Relaxed structures: Na3SbS4

Hydrostatic pressure was applied to Na3SbS4. The atoms and the lattice relaxed at each pressure.

Na3SbS4 (I-43m), at 0.5 GPa, relaxed in r2SCAN (VASP):
{"group": "I-43m", "cell": {"a": 7.116}, "sites": [["Na", "6b", 0, 0, 0.5], ["S", "8c", 0.1903, 0.1903, 0.8097], ["Sb", "2a", 0, 0, 0]]}

Na3SbS4 (I-43m), at 1 GPa, relaxed in r2SCAN (VASP):
{"group": "I-43m", "cell": {"a": 7.071}, "sites": [["Na", "6b", 0, 0, 0.5], ["S", "8c", 0.1913, 0.1913, 0.8087], ["Sb", "2a", 0, 0, 0]]}

Na3SbS4 (I-43m), at 2 GPa, relaxed in r2SCAN (VASP):
{"group": "I-43m", "cell": {"a": 6.999}, "sites": [["Na", "6b", 0, 0, 0.5], ["S", "8c", 0.193, 0.193, 0.807], ["Sb", "2a", 0, 0, 0]]}
